Relaxed structures: Ti2SiGe

Biaxial strain was applied to Ti2SiGe in the (001) plane. Positive strain is tensile. Indices refer to the conventional cell of the ordered crystal (P21/m). The atoms and the rest of the lattice relaxed, so that the only stress is the imposed one.

Ti2SiGe (P21/m), -0.5% biaxial strain in the (001) plane, relaxed in PBEsol:
{"group": "P2_1/m", "cell": {"a": 4.997, "b": 3.615, "c": 13.475, "beta": 100.27}, "sites": [["Ge", "2e", 0.047, 0.75, 0.276], ["Ge", "2e", 0.1754, 0.75, 0.0224], ["Si", "2e", 0.2855, 0.75, 0.7689], ["Si", "2e", 0.3665, 0.75, 0.522], ["Ti", "2e", 0.0853, 0.25, 0.417], ["Ti", "2e", 0.2119, 0.25, 0.1628], ["Ti", "2e", 0.3225, 0.25, 0.9044], ["Ti", "2e", 0.4422, 0.25, 0.6575]]}

Ti2SiGe (P21/m), +0.5% biaxial strain in the (001) plane, relaxed in PBEsol:
{"group": "P2_1/m", "cell": {"a": 5.047, "b": 3.651, "c": 13.359, "beta": 100.52}, "sites": [["Ge", "2e", 0.0457, 0.75, 0.2761], ["Ge", "2e", 0.1743, 0.75, 0.0227], ["Si", "2e", 0.2848, 0.75, 0.7692], ["Si", "2e", 0.3676, 0.75, 0.5222], ["Ti", "2e", 0.0851, 0.25, 0.4175], ["Ti", "2e", 0.2126, 0.25, 0.1636], ["Ti", "2e", 0.3238, 0.25, 0.9055], ["Ti", "2e", 0.4433, 0.25, 0.6586]]}

Ti2SiGe (P21/m), +1% biaxial strain in the (001) plane, relaxed in PBEsol:
{"group": "P2_1/m", "cell": {"a": 5.072, "b": 3.669, "c": 13.304, "beta": 100.64}, "sites": [["Ge", "2e", 0.0451, 0.75, 0.2761], ["Ge", "2e", 0.1739, 0.75, 0.0228], ["Si", "2e", 0.2845, 0.75, 0.7694], ["Si", "2e", 0.3681, 0.75, 0.5223], ["Ti", "2e", 0.085, 0.25, 0.4177], ["Ti", "2e", 0.2129, 0.25, 0.1639], ["Ti", "2e", 0.3245, 0.25, 0.9061], ["Ti", "2e", 0.4437, 0.25, 0.6591]]}

Ti2SiGe (P21/m), +1% biaxial strain in the (001) plane, other dimensions held, relaxed in PBEsol:
{"group": "P2_1/m", "cell": {"a": 5.072, "b": 3.669, "c": 13.42, "beta": 100.48}, "sites": [["Ge", "2e", 0.0454, 0.75, 0.2762], ["Ge", "2e", 0.1746, 0.75, 0.0228], ["Si", "2e", 0.2853, 0.75, 0.7692], ["Si", "2e", 0.3677, 0.75, 0.5222], ["Ti", "2e", 0.0851, 0.25, 0.4175], ["Ti", "2e", 0.2121, 0.25, 0.1636], ["Ti", "2e", 0.3236, 0.25, 0.9054], ["Ti", "2e", 0.4435, 0.25, 0.6585]]}
